Relaxed structures: NaInSe2

In NaInSe2, every In atom was replaced by Y or Sb. Each began in the structure of NaInSe2, and the atoms and the lattice relaxed within its symmetry.

NaInSe2 (R-3m), relaxed in PBE (GPAW):
{"group": "R-3m", "cell": {"a": 4.032, "c": 21.147}, "sites": [["In", "3a", 0, 0, 0], ["Na", "3b", 0, 0, 0.5], ["Se", "6c", 0, 0, 0.2598]]}

NaInSe2 (R-3m), relaxed in rSCAN (GPAW):
{"group": "R-3m", "cell": {"a": 3.993, "c": 20.873}, "sites": [["In", "3a", 0, 0, 0], ["Na", "3b", 0, 0, 0.5], ["Se", "6c", 0, 0, 0.2595]]}

NaSbSe2 (R-3m), relaxed in rSCAN (GPAW):
{"group": "R-3m", "cell": {"a": 4.121, "c": 21.068}, "sites": [["Na", "3b", 0, 0, 0.5], ["Sb", "3a", 0, 0, 0], ["Se", "6c", 0, 0, 0.2553]]}

NaYSe2 (R-3m), held on the lattice of NaInSe2, relaxed in PBE (GPAW):
{"group": "R-3m", "cell": {"a": 4.032, "c": 21.147}, "sites": [["Na", "3b", 0, 0, 0.5], ["Se", "6c", 0, 0, 0.2558], ["Y", "3a", 0, 0, 0]]}
